Relaxed structures: BaPt2Al2

The amount of Pd in BaPt2Al2 was varied, by putting it in place of one Pt atom in cells of 25 and 10 atoms. In each cell the atoms and the lattice relaxed.

BaPt2Al2 (I4/mmm), relaxed in WC (GPAW):
{"group": "I4/mmm", "cell": {"a": 4.269, "c": 11.491}, "sites": [["Al", "4d", 0, 0.5, 0.25], ["Ba", "2a", 0, 0, 0], ["Pt", "4e", 0, 0, 0.3691]]}

BaPt2Al2 (I4/mmm), relaxed in HSE06 (our DFT code):
{"group": "I4/mmm", "cell": {"a": 4.244, "c": 12.02}, "sites": [["Al", "4d", 0, 0.5, 0.25], ["Ba", "2a", 0, 0, 0], ["Pt", "4e", 0, 0, 0.3623]]}

Pd substituting for Pt in BaPt2Al2 (I4/mmm), 10% Pd, relaxed in r2SCAN (our DFT code):
{"group": "I4", "cell": {"a": 9.467, "c": 12.118}, "sites": [["Al", "4b", 0, 0.5, 0.4501], ["Al", "8c", 0.0998, 0.2004, 0.4503], ["Al", "8c", 0.1, 0.1999, 0.9503], ["Ba", "2a", 0, 0, 0.2008], ["Ba", "8c", 0.1003, 0.6989, 0.6998], ["Pd", "2a", 0, 0, 0.8344], ["Pt", "2a", 0, 0, 0.5618], ["Pt", "8c", 0.0998, 0.7005, 0.0618], ["Pt", "8c", 0.1008, 0.6998, 0.3384]]}

Pd substituting for Pt in BaPt2Al2 (I4/mmm), 10% Pd, relaxed in PBEsol (our DFT code):
{"group": "I4", "cell": {"a": 9.502, "c": 11.446}, "sites": [["Al", "4b", 0, 0.5, 0.4502], ["Al", "8c", 0.1004, 0.2007, 0.951], ["Al", "8c", 0.1005, 0.2012, 0.4495], ["Ba", "2a", 0, 0, 0.2004], ["Ba", "8c", 0.0995, 0.7005, 0.6998], ["Pd", "2a", 0, 0, 0.829], ["Pt", "2a", 0, 0, 0.5671], ["Pt", "8c", 0.0996, 0.7002, 0.0709], ["Pt", "8c", 0.1003, 0.6994, 0.3296]]}

Pd substituting for Pt in BaPt2Al2 (I4/mmm), 10% Pd, relaxed in HSE06 (our DFT code):
{"group": "I4", "cell": {"a": 9.477, "c": 12.091}, "sites": [["Al", "4b", 0, 0.5, 0.4501], ["Al", "8c", 0.0999, 0.2007, 0.4499], ["Al", "8c", 0.1002, 0.2005, 0.9509], ["Ba", "2a", 0, 0, 0.2007], ["Ba", "8c", 0.1, 0.6992, 0.6998], ["Pd", "2a", 0, 0, 0.8353], ["Pt", "2a", 0, 0, 0.5607], ["Pt", "8c", 0.0998, 0.7003, 0.0622], ["Pt", "8c", 0.1008, 0.6996, 0.338]]}

Pd substituting for Pt in BaPt2Al2 (I4/mmm), 25% Pd, relaxed in r2SCAN (our DFT code):
10
Lattice="4.2325 4.2325 0 4.2394 -4.2394 0 2.1163 2.1163 -6.0568" pbc="T T T"
Ba 6.352 2.113 -6.053
Pt 4.236 -0.003 -4.386
Pt 4.233 4.233 -4.377
Al 6.35 -0.001 -3.037
Al 4.238 2.111 -3.037
Al 8.467 2.115 -3.037
Al 6.354 4.227 -3.037
Pt 6.352 2.113 -1.681
Pd 2.116 2.116 -1.636
Ba 4.233 4.233 -0.003

Pd substituting for Pt in BaPt2Al2 (I4/mmm), 25% Pd, relaxed in PBEsol (our DFT code):
10
Lattice="4.2376 4.2376 0 4.262 -4.262 0 2.1188 2.1188 -5.7379" pbc="T T T"
Ba 6.369 2.107 -5.736
Pt 4.25 -0.012 -4.256
Pt 4.238 4.238 -4.219
Al 6.366 -0.011 -2.876
Al 4.251 2.104 -2.876
Al 8.486 2.109 -2.876
Al 6.371 4.225 -2.876
Pd 2.119 2.119 -1.479
Pt 6.369 2.107 -1.496
Ba 0 0 0

Pd substituting for Pt in BaPt2Al2 (I4/mmm), 25% Pd, relaxed in WC (GPAW):
10
Lattice="4.2655 4.2655 0 4.275 -4.275 0 2.1327 2.1327 -5.7571" pbc="T T T"
Ba 6.403 2.128 -5.755
Pt 4.27 -0.005 -4.262
Pt 4.265 4.265 -4.225
Al 6.397 0 -2.885
Al 4.275 2.122 -2.885
Al 8.531 2.134 -2.885
Al 6.409 4.256 -2.885
Pd 2.133 2.133 -1.496
Pt 6.403 2.128 -1.509
Ba 0 0 0

Pd substituting for Pt in BaPt2Al2 (I4/mmm), 25% Pd, relaxed in HSE06 (our DFT code):
10
Lattice="4.2381 4.2381 0 4.2449 -4.2449 0 2.119 2.119 -6.0471" pbc="T T T"
Ba 6.36 2.116 -6.045
Pt 4.241 -0.003 -4.382
Pt 4.238 4.238 -4.363
Al 6.357 0.003 -3.033
Al 4.248 2.112 -3.033
Al 8.473 2.119 -3.033
Al 6.364 4.228 -3.033
Pt 6.36 2.116 -1.673
Pd 2.119 2.119 -1.637
Ba 0 0 -0.001
